Relaxed structures: La6P5S

Films of La6P5S with (010) faces were cut to different thicknesses. Each has the bulk's composition, and bare surfaces. Indices refer to the conventional cell of the ordered crystal (C2/m). On the cubic axes of the simpler crystal in which P and S aren't told apart, (010) is of the type {110}. The in-plane lattice was held at the bulk's, and all atoms relaxed.

La6P5S (C2/m), relaxed in r2SCAN+D4:
{"group": "C2/m", "cell": {"a": 7.375, "b": 12.775, "c": 7.377, "beta": 109.46}, "sites": [["La", "4i", 0.2478, 0, 0.7522], ["La", "8j", 0.248, 0.1681, 0.2483], ["P", "2a", 0, 0, 0], ["P", "4g", 0, 0.3339, 0], ["P", "4h", 0, 0.1669, 0.5], ["S", "2d", 0, 0.5, 0.5]]}

The (010) surface of La6P5S (C2/m), 6.3 Å film, relaxed in r2SCAN:
12
Lattice="7.3978 0.0019 0 -2.4657 6.9722 0 0 0 17.2313" pbc="T T F"
P 0 0 6.542
P 2.466 3.487 6.542
La 4.943 1.76 6.602
La -0.011 5.214 6.602
S 3.699 0.001 8.616
La 1.226 1.749 8.616
P -1.233 3.486 8.616
La 3.706 5.226 8.616
La 4.943 1.76 10.629
La -0.011 5.214 10.629
P 0 0 10.69
P 2.466 3.487 10.69

The (010) surface of La6P5S (C2/m), 6.3 Å film, relaxed in PBEsol:
12
Lattice="7.2911 0.0016 0 -2.4304 6.8717 0 0 0 17.2313" pbc="T T F"
P 0 0 6.573
La 4.866 1.727 6.632
P 2.43 3.437 6.573
La -0.005 5.147 6.632
S 3.646 0.001 8.616
La 1.21 1.722 8.616
P -1.215 3.436 8.616
La 3.651 5.151 8.616
La 4.866 1.727 10.6
La -0.005 5.147 10.6
P 0 0 10.658
P 2.43 3.437 10.658

The (010) surface of La6P5S (C2/m), 6.3 Å film, relaxed in r2SCAN+D4:
12
Lattice="7.3772 0.0019 0 -2.4588 6.9529 0 0 0 17.2313" pbc="T T F"
P 0 0 6.542
P 2.459 3.477 6.542
La 4.929 1.755 6.6
La -0.011 5.2 6.6
S 3.689 0.001 8.616
La 1.223 1.743 8.616
P -1.229 3.476 8.616
La 3.695 5.212 8.616
La 4.929 1.755 10.632
La -0.011 5.2 10.632
P 0 0 10.69
P 2.459 3.477 10.689

The (010) surface of La6P5S (C2/m), 12.6 Å film, relaxed in r2SCAN:
24
Lattice="7.3978 0.0019 0 -2.4657 6.9722 0 0 0 23.5434" pbc="T T F"
P 0 0 6.517
P 2.466 3.487 6.514
La 4.94 1.756 6.592
La -0.007 5.218 6.592
S 3.699 0.001 8.497
La 1.221 1.753 8.508
P -1.233 3.486 8.483
La 3.711 5.221 8.508
P 0 0 10.718
P 2.466 3.487 10.734
La 4.941 1.763 10.776
La -0.009 5.211 10.776
P 3.699 0.001 12.809
La 1.224 1.725 12.767
P -1.233 3.486 12.825
La 3.708 5.249 12.767
La 4.944 1.735 15.036
S 2.466 3.487 15.047
La -0.012 5.239 15.036
P 0 0 15.061
P 3.699 0.001 17.029
La 1.225 1.732 16.952
P -1.233 3.486 17.027
La 3.707 5.242 16.952

The (010) surface of La6P5S (C2/m), 12.6 Å film, relaxed in PBEsol:
24
Lattice="7.2911 0.0016 0 -2.4304 6.8717 0 0 0 23.5434" pbc="T T F"
P 0 0 6.597
P 2.43 3.437 6.595
La 4.864 1.726 6.657
La -0.004 5.148 6.657
P -1.215 3.436 8.536
S 3.646 0.001 8.551
La 1.208 1.724 8.573
La 3.653 5.149 8.573
P 0 0 10.736
P 2.43 3.437 10.749
La 4.869 1.733 10.774
La -0.008 5.141 10.774
P 3.646 0.001 12.794
La 1.207 1.705 12.77
P -1.215 3.436 12.808
La 3.653 5.169 12.77
P 0 0 15.008
La 4.868 1.713 14.97
S 2.43 3.437 14.993
La -0.007 5.16 14.97
P 3.646 0.001 16.949
La 1.211 1.712 16.886
P -1.215 3.436 16.946
La 3.649 5.161 16.886

The (010) surface of La6P5S (C2/m), 12.6 Å film, relaxed in r2SCAN+D4:
24
Lattice="7.3772 0.0019 0 -2.4588 6.9529 0 0 0 23.5434" pbc="T T F"
P 0 0 6.525
P 2.459 3.477 6.523
La 4.925 1.751 6.597
La -0.007 5.204 6.597
S 3.689 0.001 8.507
La 1.218 1.748 8.518
P -1.229 3.476 8.492
La 3.7 5.207 8.518
P 0 0 10.721
P 2.459 3.477 10.736
La 4.927 1.758 10.776
La -0.009 5.197 10.776
P 3.689 0.001 12.807
La 1.221 1.721 12.768
P -1.229 3.476 12.823
La 3.698 5.234 12.768
La 4.929 1.73 15.025
S 2.459 3.477 15.036
La -0.011 5.224 15.025
P 0 0 15.052
La 1.222 1.728 16.947
La 3.696 5.227 16.947
P 3.689 0.001 17.021
P -1.229 3.476 17.018

The (010) surface of La6P5S (C2/m), 18.9 Å film, relaxed in r2SCAN:
36
Lattice="7.3978 0.0019 0 -2.4657 6.9722 0 0 0 29.8556" pbc="T T F"
P 0 0 6.472
La 4.94 1.757 6.544
P 2.466 3.487 6.471
La -0.008 5.217 6.544
P -1.233 3.486 8.445
S 3.699 0.001 8.457
La 1.221 1.752 8.467
La 3.712 5.222 8.467
P 0 0 10.667
La 4.941 1.761 10.725
P 2.466 3.487 10.679
La -0.009 5.213 10.725
P 3.699 0.001 12.783
La 1.226 1.727 12.771
P -1.233 3.486 12.794
La 3.707 5.247 12.771
P 0 0 14.928
La 4.954 1.728 14.928
S 2.466 3.487 14.928
La -0.021 5.246 14.928
P 3.699 0.001 17.072
La 1.226 1.727 17.085
P -1.233 3.486 17.061
La 3.707 5.247 17.085
La 4.941 1.761 19.13
La -0.009 5.213 19.13
P 0 0 19.188
P 2.466 3.487 19.177
S 3.699 0.001 21.399
La 1.221 1.752 21.388
P -1.233 3.486 21.411
La 3.712 5.222 21.388
La 4.94 1.757 23.311
La -0.008 5.217 23.311
P 0 0 23.384
P 2.466 3.487 23.384

The (010) surface of La6P5S (C2/m), 18.9 Å film, relaxed in PBEsol:
36
Lattice="7.2911 0.0016 0 -2.4304 6.8717 0 0 0 29.8556" pbc="T T F"
P 0 0 6.597
P 2.43 3.437 6.597
La 4.865 1.726 6.656
La -0.004 5.147 6.656
P -1.215 3.436 8.544
S 3.646 0.001 8.556
La 1.207 1.724 8.578
La 3.654 5.15 8.578
P 0 0 10.73
P 2.43 3.437 10.739
La 4.869 1.731 10.774
La -0.008 5.143 10.774
P 3.646 0.001 12.815
La 1.209 1.707 12.812
P -1.215 3.436 12.824
La 3.651 5.166 12.812
P 0 0 14.928
La 4.874 1.71 14.928
S 2.43 3.437 14.928
La -0.014 5.164 14.928
P 3.646 0.001 17.041
La 1.209 1.707 17.043
P -1.215 3.436 17.032
La 3.651 5.166 17.043
P 0 0 19.126
La 4.869 1.731 19.082
P 2.43 3.437 19.116
La -0.008 5.143 19.082
S 3.646 0.001 21.299
La 1.207 1.724 21.277
P -1.215 3.436 21.311
La 3.654 5.15 21.277
La 4.865 1.726 23.199
La -0.004 5.147 23.199
P 0 0 23.259
P 2.43 3.437 23.259

The (010) surface of La6P5S (C2/m), 18.9 Å film, relaxed in r2SCAN+D4:
36
Lattice="7.3772 0.0019 0 -2.4588 6.9529 0 0 0 29.8556" pbc="T T F"
P 0 0 6.489
P 2.459 3.477 6.489
La 4.926 1.751 6.558
La -0.007 5.204 6.558
S 3.689 0.001 8.476
La 1.218 1.747 8.486
P -1.229 3.476 8.462
La 3.701 5.208 8.486
P 0 0 10.678
La 4.927 1.756 10.734
P 2.459 3.477 10.689
La -0.009 5.199 10.734
P 3.689 0.001 12.789
La 1.222 1.723 12.778
P -1.229 3.476 12.8
La 3.696 5.232 12.778
P 0 0 14.928
La 4.939 1.724 14.928
S 2.459 3.477 14.928
La -0.02 5.23 14.928
P 3.689 0.001 17.066
La 1.222 1.723 17.077
P -1.229 3.476 17.056
La 3.696 5.232 17.077
La 4.927 1.756 19.121
La -0.009 5.199 19.121
P 0 0 19.177
P 2.459 3.477 19.166
S 3.689 0.001 21.38
La 1.218 1.747 21.369
P -1.229 3.476 21.394
La 3.701 5.208 21.369
La 4.926 1.751 23.298
La -0.007 5.204 23.298
P 0 0 23.366
P 2.459 3.477 23.367
